Relaxed structures: Co3Pd

Films of Co3Pd were cut with (0001) or (10-10) faces. Each has the bulk's composition, and bare surfaces. The in-plane lattice was held at the bulk's, and all atoms relaxed.

Co3Pd (P63/mmc), spin-polarized, relaxed in PBEsol:
{"group": "P6_3/mmc", "cell": {"a": 5.123, "c": 4.078}, "sites": [["Co", "6h", 0.1578, 0.3156, 0.25], ["Pd", "2d", "1/3", "2/3", 0.75]]}

The (0001) surface of Co3Pd (P63/mmc), 8.2 Å film, spin-polarized, relaxed in r2SCAN:
16
Lattice="5.1735 0 0 -2.5867 4.4804 0 0 0 19.1165" pbc="T T F"
Pd 2.587 1.493 6.366
Co 0 1.453 6.555
Co -1.329 3.754 6.555
Co 1.329 3.754 6.555
Co 1.216 0.702 8.476
Co 3.957 0.702 8.476
Co 2.587 3.076 8.476
Pd 0 2.987 8.599
Pd 2.587 1.493 10.517
Co 0 1.404 10.64
Co -1.371 3.778 10.64
Co 1.371 3.778 10.64
Co 1.258 0.726 12.561
Co 3.916 0.726 12.561
Co 2.587 3.028 12.561
Pd 0 2.987 12.751

The (0001) surface of Co3Pd (P63/mmc), 8.2 Å film, spin-polarized, relaxed in PBEsol:
16
Lattice="5.1226 0 0 -2.5613 4.4363 0 0 0 19.1165" pbc="T T F"
Pd 2.561 1.479 6.463
Co 0 1.395 6.566
Co -1.353 3.739 6.566
Co 1.353 3.739 6.566
Co 1.21 0.699 8.498
Co 3.912 0.699 8.498
Co 2.561 3.039 8.498
Pd 0 2.958 8.591
Pd 2.561 1.479 10.526
Co 0 1.398 10.618
Co -1.351 3.737 10.618
Co 1.351 3.737 10.618
Co 1.208 0.698 12.55
Co 3.914 0.698 12.55
Co 2.561 3.041 12.55
Pd 0 2.958 12.654

The (10-10) surface of Co3Pd (P63/mmc), 8.9 Å film, spin-polarized, relaxed in r2SCAN:
16
Lattice="5.1735 0 0 0 4.1078 0 0 0 20.3939" pbc="T T F"
Pd 0 3.081 6.413
Co 2.587 3.081 6.644
Co 1.391 1.027 7.255
Co 3.783 1.027 7.255
Co 1.354 3.081 8.646
Co 3.82 3.081 8.646
Co 2.587 1.027 9.361
Pd 0 1.027 9.463
Pd 2.587 3.081 10.931
Co 0 3.081 11.033
Co 1.233 1.027 11.748
Co 3.941 1.027 11.748
Co 1.196 3.081 13.138
Co 3.977 3.081 13.138
Co 0 1.027 13.749
Pd 2.587 1.027 13.981

The (10-10) surface of Co3Pd (P63/mmc), 8.9 Å film, spin-polarized, relaxed in PBEsol:
16
Lattice="5.1226 0 0 0 4.0776 0 0 0 20.3939" pbc="T T F"
Pd 0 3.058 6.52
Co 2.561 3.058 6.674
Co 1.383 1.019 7.256
Co 3.74 1.019 7.256
Co 1.343 3.058 8.676
Co 3.779 3.058 8.676
Co 2.561 1.019 9.367
Pd 0 1.019 9.458
Pd 2.561 3.058 10.936
Co 0 3.058 11.026
Co 1.218 1.019 11.718
Co 3.905 1.019 11.718
Co 1.178 3.058 13.138
Co 3.944 3.058 13.138
Co 0 1.019 13.72
Pd 2.561 1.019 13.874
